Orthorhombic Mg2In5Bi from first principles

The starting structure is a calculated one from the Alexandria database (agm005982956).

How was it computed?
Structure relaxed by PBEsol in a DFT program. Also run on that structure: the hybrid HSE06. Relaxed separately: the machine-learned potential PET-MAD-S 1.6 and r2SCAN.

Computing times, on virtual CPUs of a shared AMD EPYC server
Method | k-points | One run
PBEsol | 5×3×8 | 96 s on 1 CPU
r2SCAN | 5×3×8 | 61 s on 2 CPUs
HSE06 | 5×3×8 | 70 s on 12 CPUs
PET-MAD-S 1.6 | n/a | under 1 s on 1 CPU
One run is the wall time to compute the 16-atom cell from scratch, at fixed geometry with those k-points, plus any analysis of its bands, orbitals and charges, which differs between methods.

PBEsol: This metal's shear constants change too much with the k-mesh or smearing to give. HSE06 tends to make a metal's bands too wide and its moments too large, so a GGA is often nearer to measurement. The density of states is a broadened average over interpolated bands, and can be 20% or more from the value at the Fermi level itself.

Where are the atoms?
The crystal is orthorhombic (Pbam). Its primitive cell in extended XYZ format, in Å:
16
Lattice="6.7653 0 0 0 13.1464 0 0 0 4.4781" pbc="T T T"
Mg 1.596 4.938 0
Mg 5.17 8.208 0
Mg 4.978 1.635 0
Mg 1.787 11.511 0
In 0 0 2.239
In 3.383 6.573 2.239
In 1.487 1.735 0
In 5.278 11.412 0
In 4.87 4.838 0
In 1.896 8.308 0
In 0.22 9.871 2.239
In 6.545 3.275 2.239
In 3.603 9.849 2.239
In 3.163 3.298 2.239
Bi 0 6.573 2.239
Bi 3.383 0 2.239

What does the calculation predict?
Property | PBEsol | HSE06 | PET-MAD-S 1.6 | r2SCAN
Formation energy (eV/atom) | −0.054 | n/a | −0.044 | −0.035
Volume per atom (Å³) | 24.89 | n/a | 25.14 | 25.44
Bulk modulus (GPa) | n/a | n/a | 43 | n/a
Density of states within 0.4 eV of E_F (states/eV per atom) | 0.45 | 0.39 | n/a | 0.41
Highest phonon at Γ (cm⁻¹) | 164 | n/a | 159 | 166

It has no band gap in PBEsol, and the states at the Fermi level are mainly In p and In s. It has none in HSE06 either.

What is known of its stability?
At 0 K, PET-MAD-S 1.6 finds no imaginary vibration in a supercell of 64 atoms.